Crystal record: HfTi3S8 (Cm)

HfTi3S8 was derived from HfTi3O8 (Cm; itself made from TiO2 by substitution) by replacing O by S.

Method
Our DFT code relaxed the cell in PBEsol, with our DFT code's soft PAW datasets, plane waves to 420 eV, Gaussian smearing of 0.02 eV. That geometry also served for the hybrid HSE06 (our DFT code) and local-orbital PBE+U (SIESTA; U = 3 eV on Ti 3d). A copy was also relaxed with the machine-learned potential SevenNet-l3i5.

Computing times, on virtual CPUs of a shared Intel Xeon (Granite Rapids) server
Method | k-points | One run
PBEsol (our DFT code) | 6×6×3 | 2.6 min on 1 CPU
PBE+U (SIESTA) | 6×6×3 | not given
r2SCAN+D3(BJ) (our DFT code) | 6×6×3 | 5.8 min on 2 CPUs
HSE06 (our DFT code) | 4×4×2 | 6.4 min on 2 CPUs
SevenNet-l3i5 | n/a | under 1 s on 1 CPU
One run is the wall time to compute the 12-atom cell from scratch, at fixed geometry with those k-points, plus any analysis of its bands, orbitals and charges, which differs between methods.

The cell's proportions changed by 22% as it relaxed. The formation energy's elemental references include the S8 molecule.

Structure
The crystal is monoclinic (Cm). Its primitive cell in POSCAR format:
HfTi3S8
1.0
5.6409 -2.4184 -0.3636
5.6409 2.4184 -0.3636
-3.5173 0 9.0909
S Ti Hf
8 3 1
Direct
0.4805 0.4805 0.9742
0.2252 0.2252 0.1015
0.0161 0.0161 0.7614
0.7694 0.7694 0.397
0.4952 0.4952 0.4863
0.2327 0.2327 0.6167
0.0075 0.0075 0.2537
0.7639 0.7639 0.8822
0.9942 0.9942 0.0167
0.2548 0.2548 0.868
0.0058 0.0058 0.5268
0.2546 0.2546 0.3656

Hf has 6 S at 2.43 to 2.56 Å; Ti has 6 S at 2.24 to 2.67 Å.

Stability
At 0 K, PBEsol finds a vibration that is very soft or unstable.

Properties
Band gap (eV): PBEsol gives 0.16, HSE06 gives 0.90, PBE+U gives 0.35
Formation energy (eV/atom): PBEsol gives −1.268, SevenNet-l3i5 gives −1.223
Volume per atom (Å³): PBEsol gives 20.15, SevenNet-l3i5 gives 20.75
Harmonic-mean electron mass (m_e): PBE+U gives 0.936
Harmonic-mean hole mass (m_e): PBE+U gives 0.93